TiScO3 (R3c)

This crystal was derived from TiInO3 (R3c; itself made from Ti2O3 by substitution) by replacing In by Sc.

How was it computed?
LDA: plane-wave DFT (VASP), gave the structure
SevenNet-l3i5: machine-learned potential, relaxed for itself
MS2: meta-GGA DFT (VASP), at the LDA geometry
PBE: plane-wave DFT (Quantum ESPRESSO), at the LDA geometry

Computing times, on virtual CPUs of a shared server
Method | k-points | One run
LDA (VASP) | 8×8×8 | not given
PBE (Quantum ESPRESSO) | 8×8×8 | 2.8 min on 8 CPUs
MS2 (VASP) | 8×8×8 | not given
SevenNet-l3i5 | n/a | 1.1 s on 1 CPU
One run is the wall time to compute the 10-atom cell from scratch, at fixed geometry with those k-points, plus any analysis of its bands, orbitals and charges, which differs between methods.

The density of states is a broadened average over interpolated bands, and can be 20% or more from the value at the Fermi level itself. LDA often misses the gap of magnetic compounds like this one. The spins were started parallel, and another order may lie lower.

What does the calculation predict?
Formation energy (eV/atom): LDA gives −3.600, SevenNet-l3i5 gives −3.169
Spin moment per atom (μB): LDA gives 0.05, MS2 gives 0.20, PBE gives 0.17
Volume per atom (Å³): LDA gives 10.57, SevenNet-l3i5 gives 11.28
Bulk modulus (GPa): SevenNet-l3i5 gives 185
Density of states at E_F (states/eV per atom): LDA gives 0.68, MS2 gives 0.17, PBE gives 0.39

It has no band gap in LDA, and the states at the Fermi level are mainly Ti d.

What is known of its stability?
At 0 K, SevenNet-l3i5 finds no imaginary vibration in a supercell of 80 atoms.

Where are the atoms?
The crystal is trigonal (R3c). Its primitive cell in extended XYZ format, in Å:
10
Lattice="2.5739 1.486 4.6044 -2.5739 1.486 4.6044 0 -2.9721 4.6044" pbc="T T T"
O 1.9 -0.09 5.732
O -1.028 -1.601 5.732
O -0.872 1.69 5.732
O -1.702 0.204 8.034
O 1.028 1.372 8.034
O 0.674 -1.576 8.034
Ti 0 0 8.97
Ti 0 0 2.064
Sc 0 0 11.821
Sc 0 0 4.915